Ta4Nb2V (P21/m)

Ta4Nb2V was derived from Ta4Nb3 (R-3m) by replacing 33.3% of the Nb by V in an ordered pattern.

Structure relaxed by PBEsol in the program Quantum ESPRESSO. Relaxed separately: the machine-learned potential PET-OMat-S.

Computing times, on virtual CPUs of a shared Intel Xeon server
Method | k-points | One run
PBEsol (Quantum ESPRESSO) | 7×5×4 | 4.5 min on 16 CPUs
r2SCAN (VASP) | 7×5×4 | not given
PET-OMat-S | n/a | under 1 s on 1 CPU
One run is the wall time to compute the 14-atom cell from scratch, at fixed geometry with those k-points, plus any analysis of its bands, orbitals and charges, which differs between methods.

The density of states is a broadened average over interpolated bands, and can be 20% or more from the value at the Fermi level itself.

The crystal is monoclinic (P21/m). Its primitive cell in POSCAR format:
Ta4Nb2V
1.0
-4.5777 0 0
0 -2.652 6.5305
0 7.9427 -0.0054
Nb V Ta
4 2 8
Direct
0 0.0004 0.9971
0.5 0.9996 0.5029
0 0.2949 0.4312
0.5 0.7051 0.0688
0.5 0.2913 0.9303
0 0.7087 0.5697
0 0.4234 0.1377
0.5 0.4256 0.6449
0 0.5744 0.8551
0.5 0.5766 0.3623
0 0.8567 0.2908
0.5 0.859 0.7822
0 0.141 0.7178
0.5 0.1433 0.2092

Property | PBEsol | PET-OMat-S
Formation energy (eV/atom) | 0.028 | 0.030
Volume per atom (Å³) | 16.96 | 17.65
Bulk modulus (GPa) | n/a | 177
Density of states within 0.4 eV of E_F (states/eV per atom) | 1.38 | n/a

It has no band gap in PBEsol, and the states at the Fermi level are mainly Ta d, Nb d and V d.

At 0 K, PET-OMat-S finds no imaginary vibration in a supercell of 28 atoms. In PBEsol it is unstable against its elements.